Relaxed structures: HoFe3Cu2

In HoFe3Cu2, every Cu atom was replaced by Zn or Au. Each began in the structure of HoFe3Cu2, and the atoms and the lattice relaxed within its symmetry.

HoFe3Zn2 (P6/mmm), spin-polarized, relaxed in r2SCAN:
{"group": "P6/mmm", "cell": {"a": 5.042, "c": 4.189}, "sites": [["Fe", "3g", 0, 0.5, 0.5], ["Ho", "1a", 0, 0, 0], ["Zn", "2c", "1/3", "2/3", 0]]}

HoFe3Au2 (P6/mmm), held on the lattice of HoFe3Cu2, spin-polarized, relaxed in PBEsol:
{"group": "P6/mmm", "cell": {"a": 4.817, "c": 4.101}, "sites": [["Au", "2c", "1/3", "2/3", 0], ["Fe", "3g", 0, 0.5, 0.5], ["Ho", "1a", 0, 0, 0]]}

HoFe3Au2 (P6/mmm), held on the lattice of HoFe3Cu2, spin-polarized, relaxed in r2SCAN:
{"group": "P6/mmm", "cell": {"a": 4.92, "c": 4.207}, "sites": [["Au", "2c", "1/3", "2/3", 0], ["Fe", "3g", 0, 0.5, 0.5], ["Ho", "1a", 0, 0, 0]]}
